Relaxed structures: CdZn4S5

Biaxial strain was applied to CdZn4S5 in the (0001) plane. Positive strain is tensile. Indices refer to the conventional cell of the ordered crystal (R3m). The atoms and the rest of the lattice relaxed, so that the only stress is the imposed one.

CdZn4S5 (R3m), -2.4% biaxial strain in the (0001) plane, relaxed in PBEsol (VASP):
{"group": "Cm", "cell": {"a": 6.496, "b": 3.75, "c": 16.259, "beta": 97.64}, "sites": [["Cd", "2a", 0.0316, 0.5, 0.5939], ["S", "2a", 0.0816, 0, 0.2457], ["S", "2a", 0.184, 0.5, 0.0519], ["S", "2a", 0.2223, 0, 0.6661], ["S", "2a", 0.4534, 0.5, 0.8585], ["S", "2a", 0.4792, 0, 0.4392], ["Zn", "2a", 0.0006, 0, 0.0017], ["Zn", "2a", 0.1291, 0, 0.3889], ["Zn", "2a", 0.2315, 0.5, 0.1954], ["Zn", "2a", 0.2701, 0, 0.8087]]}

CdZn4S5 (R3m), -1.2% biaxial strain in the (0001) plane, relaxed in PBEsol (VASP):
{"group": "Cm", "cell": {"a": 6.576, "b": 3.796, "c": 16.131, "beta": 97.81}, "sites": [["Cd", "2a", 0.0317, 0.5, 0.595], ["S", "2a", 0.0815, 0, 0.245], ["S", "2a", 0.1837, 0.5, 0.0511], ["S", "2a", 0.2218, 0, 0.6652], ["S", "2a", 0.4529, 0.5, 0.8576], ["S", "2a", 0.4792, 0, 0.4385], ["Zn", "2a", 0.0008, 0, 0.0024], ["Zn", "2a", 0.1297, 0, 0.3898], ["Zn", "2a", 0.2319, 0.5, 0.1962], ["Zn", "2a", 0.2702, 0, 0.8093]]}

CdZn4S5 (R3m), +1.2% biaxial strain in the (0001) plane, relaxed in PBEsol (VASP):
{"group": "Cm", "cell": {"a": 6.736, "b": 3.888, "c": 15.884, "beta": 98.13}, "sites": [["Cd", "2a", 0.0321, 0.5, 0.5972], ["S", "2a", 0.0815, 0, 0.2438], ["S", "2a", 0.1832, 0.5, 0.0495], ["S", "2a", 0.2209, 0, 0.6633], ["S", "2a", 0.4516, 0.5, 0.8559], ["S", "2a", 0.4794, 0, 0.4374], ["Zn", "2a", 0.0013, 0, 0.0036], ["Zn", "2a", 0.1309, 0, 0.3915], ["Zn", "2a", 0.2327, 0.5, 0.1975], ["Zn", "2a", 0.2697, 0, 0.8104]]}

CdZn4S5 (R3m), +2.4% biaxial strain in the (0001) plane, relaxed in PBEsol (VASP):
{"group": "Cm", "cell": {"a": 6.816, "b": 3.934, "c": 15.765, "beta": 98.29}, "sites": [["Cd", "2a", 0.0326, 0.5, 0.5984], ["S", "2a", 0.0813, 0, 0.2432], ["S", "2a", 0.183, 0.5, 0.0487], ["S", "2a", 0.2207, 0, 0.6624], ["S", "2a", 0.4513, 0.5, 0.8551], ["S", "2a", 0.4792, 0, 0.4369], ["Zn", "2a", 0.0015, 0, 0.0041], ["Zn", "2a", 0.1311, 0, 0.3923], ["Zn", "2a", 0.2329, 0.5, 0.1981], ["Zn", "2a", 0.2697, 0, 0.8108]]}

CdZn4S5 (R3m), +2.4% biaxial strain in the (0001) plane, other dimensions held, relaxed in PBEsol (VASP):
{"group": "Cm", "cell": {"a": 6.816, "b": 3.934, "c": 16.014, "beta": 98.15}, "sites": [["Cd", "2a", 0.0325, 0.5, 0.5979], ["S", "2a", 0.0814, 0, 0.2438], ["S", "2a", 0.1832, 0.5, 0.0494], ["S", "2a", 0.2208, 0, 0.6629], ["S", "2a", 0.4515, 0.5, 0.8557], ["S", "2a", 0.4796, 0, 0.4376], ["Zn", "2a", 0.0012, 0, 0.0035], ["Zn", "2a", 0.131, 0, 0.3916], ["Zn", "2a", 0.2327, 0.5, 0.1975], ["Zn", "2a", 0.2695, 0, 0.8101]]}
